Computed properties of HfZr2N3 (Pmmn)

The starting structure is that of ZrN (Fm-3m), with 1/3 of the Zr replaced by Hf in one ordered arrangement.

How was it computed?
The geometry is from PBE (VASP, 520 eV cutoff) under symmetry constraints. Values from the machine-learned potential MACE-MPA-0 follow a separate relaxation.

Computing times, on virtual CPUs of a shared server
Method | k-points | One run
PBE (VASP) | 11×8×4 | 4 min on 2 CPUs
r2SCAN (VASP) | 11×8×4 | 3.2 min on 8 CPUs
MACE-MPA-0 | n/a | 1.1 s on 1 CPU
One run is the wall time to compute the 12-atom cell from scratch, at fixed geometry with those k-points, plus any analysis of its bands, orbitals and charges, which differs between methods.

The density of states is a broadened average over interpolated bands, and can be 20% or more from the value at the Fermi level itself.

Where are the atoms?
The crystal is orthorhombic (Pmmn). Its primitive cell in fractional coordinates:
a, b, c = 3.232, 4.577, 9.719 Å; α, β, γ = 90°, 90°, 90°
N 0 0 0.9174
N 0.5 0.5 0.0826
N 0 0 0.255
N 0.5 0.5 0.4218
N 0 0 0.5782
N 0.5 0.5 0.745
Zr 0 0.5 0.9158
Zr 0.5 0 0.0842
Zr 0 0.5 0.2495
Zr 0.5 0 0.7505
Hf 0.5 0 0.4157
Hf 0 0.5 0.5843

What does the calculation predict?
Method | Formation energy (eV/atom) | Volume per atom (Å³) | Bulk modulus (GPa) | Density of states within 0.4 eV of E_F (states/eV per atom)
PBE | −1.762 | 11.98 | n/a | 0.32
MACE-MPA-0 | −1.772 | 12.05 | 260 | n/a

It has no band gap in PBE, and the states at the Fermi level are mainly Zr d and Hf d.

What is known of its stability?
At 0 K, MACE-MPA-0 finds no imaginary vibration in a supercell of 48 atoms.